Relaxed structures: WTiO4

A uniaxial stress strained WTiO4 along [100]. Positive strain is tensile. Indices refer to the conventional cell of the ordered crystal (P21/c). On the tetragonal axes of the simpler crystal in which Ti and W aren't told apart, [100] is of the type <101>. The atoms and the rest of the lattice relaxed, so that the only stress is the imposed one.

WTiO4 (P21/c), -2% uniaxial strain along [100], relaxed in PBE (VASP):
{"group": "P2_1/c", "cell": {"a": 5.494, "b": 4.862, "c": 5.591, "beta": 117.06}, "sites": [["O", "4e", 0.1381, 0.2059, 0.3479], ["O", "4e", 0.3529, 0.6986, 0.6432], ["Ti", "2d", 0.5, 0, 0.5], ["W", "2a", 0, 0, 0]]}

WTiO4 (P21/c), -1% uniaxial strain along [100], relaxed in PBE (VASP):
{"group": "P2_1/c", "cell": {"a": 5.55, "b": 4.833, "c": 5.61, "beta": 117.57}, "sites": [["O", "4e", 0.1401, 0.2087, 0.3475], ["O", "4e", 0.3502, 0.7016, 0.6438], ["Ti", "2d", 0.5, 0, 0.5], ["W", "2a", 0, 0, 0]]}

WTiO4 (P21/c), +1% uniaxial strain along [100], relaxed in PBE (VASP):
{"group": "P2_1/c", "cell": {"a": 5.663, "b": 4.774, "c": 5.646, "beta": 118.49}, "sites": [["O", "4e", 0.1437, 0.2136, 0.3472], ["O", "4e", 0.3453, 0.7071, 0.6449], ["Ti", "2d", 0.5, 0, 0.5], ["W", "2a", 0, 0, 0]]}

WTiO4 (P21/c), +2% uniaxial strain along [100], relaxed in PBE (VASP):
{"group": "P2_1/c", "cell": {"a": 5.72, "b": 4.743, "c": 5.662, "beta": 118.93}, "sites": [["O", "4e", 0.1452, 0.2156, 0.3471], ["O", "4e", 0.3431, 0.7095, 0.6454], ["Ti", "2d", 0.5, 0, 0.5], ["W", "2a", 0, 0, 0]]}

WTiO4 (P21/c), +2% uniaxial strain along [100], other dimensions held, relaxed in PBE (VASP):
{"group": "P2_1/c", "cell": {"a": 5.729, "b": 4.798, "c": 5.658, "beta": 118.6}, "sites": [["O", "4e", 0.144, 0.213, 0.3478], ["O", "4e", 0.3433, 0.7057, 0.644], ["Ti", "2d", 0.5, 0, 0.5], ["W", "2a", 0, 0, 0]]}
